Relaxed structures: SnSiO4

In SnSiO4, one O atom in 16 (site 7 of 8) was replaced by N or P. All runs used one cell of 24 atoms, in which the atoms and the lattice relaxed.

SnSiO4 (P21), relaxed in PBE (VASP):
{"group": "P2_1", "cell": {"a": 7.593, "b": 7.587, "c": 7.598, "beta": 90.05}, "sites": [["O", "2a", 0.0334, 0.377, 0.5339], ["O", "2a", 0.0804, 0.8154, 0.0458], ["O", "2a", 0.2126, 0.5882, 0.8232], ["O", "2a", 0.2264, 0.1272, 0.2698], ["O", "2a", 0.3188, 0.1579, 0.7093], ["O", "2a", 0.361, 0.6266, 0.1424], ["O", "2a", 0.4019, 0.8749, 0.9015], ["O", "2a", 0.4547, 0.433, 0.4205], ["Si", "2a", 0.2663, 0.728, 0.9786], ["Si", "2a", 0.4767, 0.0214, 0.7642], ["Sn", "2a", 0.0159, 0.9805, 0.2333], ["Sn", "2a", 0.2643, 0.27, 0.4826]]}

N substituting for O (site 7 of 8) in SnSiO4 (P21), 1 in 16, spin-polarized, relaxed in PBE (VASP):
24
Lattice="0.2328 -7.3744 -0.0987 -7.5436 0.2311 0.0192 0.0197 -0.0984 -7.6206" pbc="T T T"
Si -5.657 -1.578 -7.398
O -0.357 -5.955 -7.118
O -2.549 -4.436 -6.978
O -4.442 -2.556 -6.865
Si -3.847 -3.895 -6.189
O -6.09 -0.637 -6.15
O -4.971 -5.039 -5.85
Sn 0.168 -7.156 -5.648
O -1.778 -0.735 -5.269
N -3.356 -3.595 -4.503
O -6.815 -6.071 -3.951
Sn -2.082 -2.077 -3.861
Sn -4.976 -5.259 -3.823
O -0.204 -2.602 -3.554
O -3.741 -6.651 -3.192
O -5.386 -4.066 -2.289
O -2.756 -1.408 -2.142
Sn -7.185 -3.371 -1.933
O -1.277 -4.654 -1.666
Si -3.693 -0.13 -1.73
O -5.096 -0.648 -1.063
O -2.705 -6.637 -0.671
Si -1.725 -5.405 -0.285
O -6.975 -2.337 -0.274

P substituting for O (site 7 of 8) in SnSiO4 (P21), 1 in 16, spin-polarized, relaxed in PBE (VASP):
24
Lattice="-0.1921 -7.5586 -0.0475 -7.634 -0.1923 -0.1184 -0.118 -0.0469 -7.6285" pbc="T T T"
O -5.066 -3.395 -7.277
O -0.785 -6.155 -7.194
O -3.002 -4.851 -6.446
O -6.139 -1.106 -6.421
Si -4.461 -4.251 -6.025
Sn -0.354 -7.529 -5.86
O -5.468 -5.465 -5.568
O -1.804 -1.015 -5.631
O -7.539 -7.117 -4.151
P -4.573 -2.907 -4.203
Sn -2.254 -2.08 -4.016
Sn -5.871 -6.17 -3.752
O -0.561 -3.102 -3.762
O -4.278 -7.162 -3.185
O -2.132 -1.08 -2.272
O -6.177 -4.99 -2.213
Sn -7.652 -3.687 -2.034
Si -3.378 -0.159 -1.753
O -1.66 -4.22 -1.112
O -6.911 -2.176 -1.028
O -4.463 -1.059 -0.932
O -3.041 -6.505 -0.85
Si -2.06 -5.438 -0.1
Si -5.579 -1.907 -0.12
